Computed properties of NbCrC (P4/nmm)

The starting structure is that of NbCrN (P4/nmm), with N replaced by C.

PBEsol: plane-wave DFT (VASP), gave the structure
SevenNet-l3i5: machine-learned potential, relaxed for itself

Computing times, on virtual CPUs of a shared Intel Xeon server
Method | k-points | One run
PBEsol (VASP) | 12×12×5 | 1.7 min on 1 CPU
r2SCAN (VASP) | 12×12×5 | 3.5 min on 1 CPU
SevenNet-l3i5 | n/a | under 1 s on 1 CPU
One run is the wall time to compute the 6-atom cell from scratch, at fixed geometry with those k-points, plus any analysis of its bands, orbitals and charges, which differs between methods.

The properties listed below are for a state with no moment on Cr. The formation energy's elemental references include diamond-cubic C. The density of states is a broadened average over interpolated bands, and can be 20% or more from the value at the Fermi level itself.

Method | Formation energy (eV/atom) | Volume per atom (Å³) | Density of states at E_F (states/eV per atom)
PBEsol | −0.417 | 11.33 | 0.55
SevenNet-l3i5 | −0.343 | 11.92 | n/a

It has no band gap in PBEsol, and the states at the Fermi level are mainly Cr d and Nb d.

At 0 K, SevenNet-l3i5 finds it unstable, with imaginary vibration at the zone centre (down to 131i cm⁻¹).

The crystal is tetragonal (P4/nmm). Its primitive cell in POSCAR format:
NbCrC
1.0
3.0968 0 0
0 3.0968 0
0 0 7.0884
C Cr Nb
2 2 2
Direct
0 0.5 0.1531
0.5 0 0.8469
0 0.5 0.4269
0.5 0 0.5731
0.5 0 0.1545
0 0.5 0.8455